Relaxed structures: BaBiBO4

In BaBiBO4, every Ba atom was replaced by Ca or Sr. Each began in the structure of BaBiBO4, and the atoms and the lattice relaxed within its symmetry.

BaBiBO4 (C2/m), relaxed in r2SCAN:
{"group": "C2/m", "cell": {"a": 13.177, "b": 5.163, "c": 6.572, "beta": 101.18}, "sites": [["B", "4i", 0.1101, 0, 0.669], ["Ba", "4i", 0.1755, 0, 0.2104], ["Bi", "4i", 0.0497, 0.5, 0.7605], ["O", "4i", 0.0435, 0, 0.8066], ["O", "4i", 0.1571, 0.5, 0.0261], ["O", "8j", 0.1417, 0.2319, 0.599]]}

CaBiBO4 (C2/m), relaxed in PBEsol:
{"group": "C2/m", "cell": {"a": 10.491, "b": 5.06, "c": 7.386, "beta": 110.78}, "sites": [["B", "4i", 0.0956, 0, 0.7], ["Bi", "4i", 0.0168, 0.5, 0.2605], ["Ca", "4i", 0.1908, 0, 0.1223], ["O", "4i", 0.0033, 0, 0.8007], ["O", "4i", 0.1405, 0.5, 0.0165], ["O", "8j", 0.1367, 0.2408, 0.6577]]}

SrBiBO4 (C2/m), relaxed in PBEsol (doubtful: two programs disagree under PBEsol):
{"group": "C2/m", "cell": {"a": 12.761, "b": 5.102, "c": 6.332, "beta": 109.39}, "sites": [["B", "4i", 0.1205, 0, 0.6874], ["Bi", "4i", 0.0337, 0.5, 0.7674], ["O", "4i", 0.0506, 0, 0.8177], ["O", "4i", 0.1235, 0.5, 0.1087], ["O", "8j", 0.1513, 0.2341, 0.6191], ["Sr", "4i", 0.1724, 0, 0.2584]]}

SrBiBO4 (C2/m), relaxed in r2SCAN+D3(BJ)-ATM:
{"group": "C2/m", "cell": {"a": 12.717, "b": 5.106, "c": 6.345, "beta": 107.43}, "sites": [["B", "4i", 0.1209, 0, 0.6898], ["Bi", "4i", 0.0367, 0.5, 0.7663], ["O", "4i", 0.0477, 0, 0.815], ["O", "4i", 0.1262, 0.5, 0.0942], ["O", "8j", 0.1529, 0.2334, 0.6238], ["Sr", "4i", 0.1712, 0, 0.2516]]}

SrBiBO4 (C2/m), held on the lattice of BaBiBO4, relaxed in r2SCAN:
{"group": "C2/m", "cell": {"a": 13.176, "b": 5.163, "c": 6.571, "beta": 101.18}, "sites": [["B", "4i", 0.1188, 0, 0.676], ["Bi", "4i", 0.0579, 0.5, 0.7658], ["O", "4i", 0.0563, 0, 0.8225], ["O", "4i", 0.17, 0.5, 0.0248], ["O", "8j", 0.1475, 0.2323, 0.6002], ["Sr", "4i", 0.1807, 0, 0.2026]]}

SrBiBO4 (C2/m), held on the lattice of BaBiBO4, relaxed in PBEsol:
{"group": "C2/m", "cell": {"a": 12.877, "b": 5.142, "c": 6.522, "beta": 101.55}, "sites": [["B", "4i", 0.1163, 0, 0.6737], ["Bi", "4i", 0.052, 0.5, 0.7638], ["O", "4i", 0.0499, 0, 0.8176], ["O", "4i", 0.1661, 0.5, 0.0305], ["O", "8j", 0.1469, 0.2336, 0.5993], ["Sr", "4i", 0.1804, 0, 0.2027]]}
